Relaxed structures: CeO2

Biaxial strain was applied to CeO2 in the (001) plane. Positive strain is tensile. The atoms and the rest of the lattice relaxed, so that the only stress is the imposed one.

CeO2 (Fm-3m), -2% biaxial strain in the (001) plane, relaxed in r2SCAN (VASP):
{"group": "I4/mmm", "cell": {"a": 3.766, "c": 5.502}, "sites": [["Ce", "2a", 0, 0, 0], ["O", "4d", 0, 0.5, 0.25]]}

CeO2 (Fm-3m), -2% biaxial strain in the (001) plane, relaxed in PBEsol (VASP):
{"group": "I4/mmm", "cell": {"a": 3.74, "c": 5.468}, "sites": [["Ce", "2a", 0, 0, 0], ["O", "4d", 0, 0.5, 0.25]]}

CeO2 (Fm-3m), -2% biaxial strain in the (001) plane, relaxed in LAK (VASP):
{"group": "I4/mmm", "cell": {"a": 3.807, "c": 5.558}, "sites": [["Ce", "2a", 0, 0, 0], ["O", "4d", 0, 0.5, 0.25]]}

CeO2 (Fm-3m), -1% biaxial strain in the (001) plane, relaxed in r2SCAN (VASP):
{"group": "I4/mmm", "cell": {"a": 3.805, "c": 5.468}, "sites": [["Ce", "2a", 0, 0, 0], ["O", "4d", 0, 0.5, 0.25]]}

CeO2 (Fm-3m), -1% biaxial strain in the (001) plane, relaxed in LAK (VASP):
{"group": "I4/mmm", "cell": {"a": 3.845, "c": 5.525}, "sites": [["Ce", "2a", 0, 0, 0], ["O", "4d", 0, 0.5, 0.25]]}

CeO2 (Fm-3m), +1% biaxial strain in the (001) plane, relaxed in r2SCAN (VASP):
{"group": "I4/mmm", "cell": {"a": 3.882, "c": 5.404}, "sites": [["Ce", "2a", 0, 0, 0], ["O", "4d", 0, 0.5, 0.25]]}

CeO2 (Fm-3m), +1% biaxial strain in the (001) plane, relaxed in LAK (VASP):
{"group": "I4/mmm", "cell": {"a": 3.923, "c": 5.463}, "sites": [["Ce", "2a", 0, 0, 0], ["O", "4d", 0, 0.5, 0.25]]}

CeO2 (Fm-3m), +2% biaxial strain in the (001) plane, relaxed in r2SCAN (VASP):
{"group": "I4/mmm", "cell": {"a": 3.92, "c": 5.374}, "sites": [["Ce", "2a", 0, 0, 0], ["O", "4d", 0, 0.5, 0.25]]}

CeO2 (Fm-3m), +2% biaxial strain in the (001) plane, relaxed in PBEsol (VASP):
{"group": "I4/mmm", "cell": {"a": 3.893, "c": 5.334}, "sites": [["Ce", "2a", 0, 0, 0], ["O", "4d", 0, 0.5, 0.25]]}

CeO2 (Fm-3m), +2% biaxial strain in the (001) plane, relaxed in LAK (VASP):
{"group": "I4/mmm", "cell": {"a": 3.962, "c": 5.434}, "sites": [["Ce", "2a", 0, 0, 0], ["O", "4d", 0, 0.5, 0.25]]}

CeO2 (Fm-3m), +2% biaxial strain in the (001) plane, other dimensions held, relaxed in r2SCAN (VASP):
{"group": "I4/mmm", "cell": {"a": 3.92, "c": 5.435}, "sites": [["Ce", "2a", 0, 0, 0], ["O", "4d", 0, 0.5, 0.25]]}

CeO2 (Fm-3m), +2% biaxial strain in the (001) plane, other dimensions held, relaxed in PBEsol (VASP):
{"group": "I4/mmm", "cell": {"a": 3.893, "c": 5.398}, "sites": [["Ce", "2a", 0, 0, 0], ["O", "4d", 0, 0.5, 0.25]]}

CeO2 (Fm-3m), +2% biaxial strain in the (001) plane, other dimensions held, relaxed in LAK (VASP):
{"group": "I4/mmm", "cell": {"a": 3.962, "c": 5.493}, "sites": [["Ce", "2a", 0, 0, 0], ["O", "4d", 0, 0.5, 0.25]]}
